Relaxed structures: W2CO

Hydrostatic pressure was applied to W2CO. The atoms and the lattice relaxed at each pressure.

W2CO (Cc), at 2 GPa, relaxed in PBE:
{"group": "Cc", "cell": {"a": 5.748, "b": 10.031, "c": 5.907, "beta": 90.11}, "sites": [["C", "4a", 0.0012, 0.3348, 0.2446], ["C", "4a", 0.2469, 0.417, 0.7367], ["O", "4a", 0.2484, 0.0853, 0.2147], ["O", "4a", 0.4989, 0.3339, 0.2579], ["W", "4a", 0.0143, 0.4988, 0.9958], ["W", "4a", 0.2507, 0.2529, 0.4973], ["W", "4a", 0.2577, 0.2606, 0.9857], ["W", "4a", 0.4819, 0.4929, 0.9943]]}

W2CO (Cc), at 4 GPa, relaxed in PBE:
{"group": "Cc", "cell": {"a": 5.733, "b": 10.001, "c": 5.898, "beta": 90.11}, "sites": [["C", "4a", 0.0014, 0.3347, 0.244], ["C", "4a", 0.2468, 0.417, 0.737], ["O", "4a", 0.2484, 0.0852, 0.2179], ["O", "4a", 0.4989, 0.3338, 0.2564], ["W", "4a", 0.0137, 0.499, 0.9952], ["W", "4a", 0.251, 0.253, 0.497], ["W", "4a", 0.2574, 0.2601, 0.9855], ["W", "4a", 0.4823, 0.4935, 0.994]]}

W2CO (Cc), at 6 GPa, relaxed in PBE:
{"group": "Cc", "cell": {"a": 5.719, "b": 9.974, "c": 5.888, "beta": 90.09}, "sites": [["C", "4a", 0.0014, 0.3347, 0.2432], ["C", "4a", 0.2471, 0.4169, 0.737], ["O", "4a", 0.2487, 0.0849, 0.2201], ["O", "4a", 0.4987, 0.334, 0.2564], ["W", "4a", 0.0138, 0.4992, 0.9951], ["W", "4a", 0.2502, 0.2528, 0.4965], ["W", "4a", 0.257, 0.2594, 0.9853], ["W", "4a", 0.4831, 0.4935, 0.9934]]}
